Relaxed structures: Zr3AlC2

In Zr3AlC2, one Zr atom in 18 (6-fold site) was replaced by Sn or Sb. All runs used one cell of 36 atoms, in which the atoms and the lattice relaxed.

Sn substituting for Zr (6-fold site) in Zr3AlC2 (P63/mmc), 1 in 18, relaxed in r2SCAN:
{"group": "P-31m", "cell": {"a": 5.782, "c": 19.901}, "sites": [["Al", "2e", 0, 0, 0.25], ["Al", "4h", "1/3", "2/3", 0.2495], ["C", "6k", 0, 0.3334, 0.571], ["C", "6k", 0, 0.337, 0.9287], ["Sn", "1a", 0, 0, 0], ["Zr", "1b", 0, 0, 0.5], ["Zr", "2c", "1/3", "2/3", 0], ["Zr", "2d", "1/3", "2/3", 0.5], ["Zr", "6k", 0, 0.3314, 0.1301], ["Zr", "6k", 0, 0.3334, 0.3695]]}

Sn substituting for Zr (6-fold site) in Zr3AlC2 (P63/mmc), 1 in 18, relaxed in PBEsol:
{"group": "P-31m", "cell": {"a": 5.737, "c": 19.756}, "sites": [["Al", "2e", 0, 0, 0.2502], ["Al", "4h", "1/3", "2/3", 0.2495], ["C", "6k", 0, 0.3334, 0.5708], ["C", "6k", 0, 0.3379, 0.9286], ["Sn", "1a", 0, 0, 0], ["Zr", "1b", 0, 0, 0.5], ["Zr", "2c", "1/3", "2/3", 0], ["Zr", "2d", "1/3", "2/3", 0.5], ["Zr", "6k", 0, 0.331, 0.1298], ["Zr", "6k", 0, 0.3335, 0.3698]]}

Sn substituting for Zr (6-fold site) in Zr3AlC2 (P63/mmc), 1 in 18, relaxed in r2SCAN+SOC:
{"group": "P-31m", "cell": {"a": 5.781, "c": 19.899}, "sites": [["Al", "2e", 0, 0, 0.25], ["Al", "4h", "1/3", "2/3", 0.2495], ["C", "6k", 0, 0.3334, 0.571], ["C", "6k", 0, 0.337, 0.9287], ["Sn", "1a", 0, 0, 0], ["Zr", "1b", 0, 0, 0.5], ["Zr", "2c", "1/3", "2/3", 0], ["Zr", "2d", "1/3", "2/3", 0.5], ["Zr", "6k", 0, 0.3314, 0.1301], ["Zr", "6k", 0, 0.3334, 0.3694]]}

Sn substituting for Zr (6-fold site) in Zr3AlC2 (P63/mmc), 1 in 18, relaxed in HSE06:
{"group": "P-31m", "cell": {"a": 5.759, "c": 19.842}, "sites": [["Al", "2e", 0, 0, 0.25], ["Al", "4h", "1/3", "2/3", 0.2494], ["C", "6k", 0, 0.3334, 0.5709], ["C", "6k", 0, 0.3365, 0.9288], ["Sn", "1a", 0, 0, 0], ["Zr", "1b", 0, 0, 0.5], ["Zr", "2c", "1/3", "2/3", 0], ["Zr", "2d", "1/3", "2/3", 0.5], ["Zr", "6k", 0, 0.3314, 0.1295], ["Zr", "6k", 0, 0.3334, 0.3699]]}

Sb substituting for Zr (6-fold site) in Zr3AlC2 (P63/mmc), 1 in 18, relaxed in r2SCAN:
{"group": "P-31m", "cell": {"a": 5.786, "c": 19.916}, "sites": [["Al", "2e", 0, 0, 0.2504], ["Al", "4h", "1/3", "2/3", 0.25], ["C", "6k", 0, 0.3333, 0.5709], ["C", "6k", 0, 0.3361, 0.928], ["Sb", "1a", 0, 0, 0], ["Zr", "1b", 0, 0, 0.5], ["Zr", "2c", "1/3", "2/3", 0], ["Zr", "2d", "1/3", "2/3", 0.5], ["Zr", "6k", 0, 0.3327, 0.1312], ["Zr", "6k", 0, 0.3334, 0.3696]]}

Sb substituting for Zr (6-fold site) in Zr3AlC2 (P63/mmc), 1 in 18, relaxed in PBEsol:
{"group": "P-31m", "cell": {"a": 5.739, "c": 19.773}, "sites": [["Al", "2e", 0, 0, 0.2504], ["Al", "4h", "1/3", "2/3", 0.2501], ["C", "6k", 0, "1/3", 0.5707], ["C", "6k", 0, 0.3367, 0.928], ["Sb", "1a", 0, 0, 0], ["Zr", "1b", 0, 0, 0.5], ["Zr", "2c", "1/3", "2/3", 0], ["Zr", "2d", "1/3", "2/3", 0.5], ["Zr", "6k", 0, 0.3325, 0.1309], ["Zr", "6k", 0, 0.3335, 0.3699]]}

Sb substituting for Zr (6-fold site) in Zr3AlC2 (P63/mmc), 1 in 18, relaxed in r2SCAN+SOC:
{"group": "P-31m", "cell": {"a": 5.785, "c": 19.914}, "sites": [["Al", "2e", 0, 0, 0.2503], ["Al", "4h", "1/3", "2/3", 0.25], ["C", "6k", 0, 0.3333, 0.5709], ["C", "6k", 0, 0.336, 0.928], ["Sb", "1a", 0, 0, 0], ["Zr", "1b", 0, 0, 0.5], ["Zr", "2c", "1/3", "2/3", 0], ["Zr", "2d", "1/3", "2/3", 0.5], ["Zr", "6k", 0, 0.3327, 0.1312], ["Zr", "6k", 0, 0.3334, 0.3696]]}

Sb substituting for Zr (6-fold site) in Zr3AlC2 (P63/mmc), 1 in 18, relaxed in HSE06:
{"group": "P-31m", "cell": {"a": 5.759, "c": 19.815}, "sites": [["Al", "2e", 0, 0, 0.2496], ["Al", "4h", "1/3", "2/3", 0.2495], ["C", "6k", 0, 0.3323, 0.9294], ["C", "6k", 0, 0.3334, 0.571], ["Sb", "1a", 0, 0, 0], ["Zr", "1b", 0, 0, 0.5], ["Zr", "2c", "1/3", "2/3", 0], ["Zr", "2d", "1/3", "2/3", 0.5], ["Zr", "6k", 0, 0.3335, 0.3697], ["Zr", "6k", 0, 0.3338, 0.1302]]}
